Relaxed structures: Ni2GeSi

Films of Ni2GeSi with (100) faces were cut to different thicknesses. Each has the bulk's composition, and bare surfaces. Indices refer to the conventional cell of the ordered crystal (Pmn21). The in-plane lattice was held at the bulk's, and all atoms relaxed.

The (100) surface of Ni2GeSi (Pmn21), 6.8 Å film, relaxed in PBE (GPAW):
16
Lattice="5.3273 0 0 0 5.7381 0 0 0 18.0868" pbc="T T F"
Ge 3.051 5.321 6.452
Si 0.387 3.226 6.632
Ni 1.236 1.108 6.674
Ni 3.986 1.773 6.675
Si 4.986 0.472 8.209
Ge 2.36 2.413 8.233
Ni 4.099 3.986 8.172
Ni 1.318 4.654 8.154
Ni 1.228 1.117 9.914
Ni 4.01 1.785 9.933
Si 0.342 3.341 9.878
Ge 2.968 5.282 9.854
Ni 4.091 3.977 11.413
Ni 1.341 4.642 11.412
Si 4.941 0.357 11.455
Ge 2.276 2.452 11.635
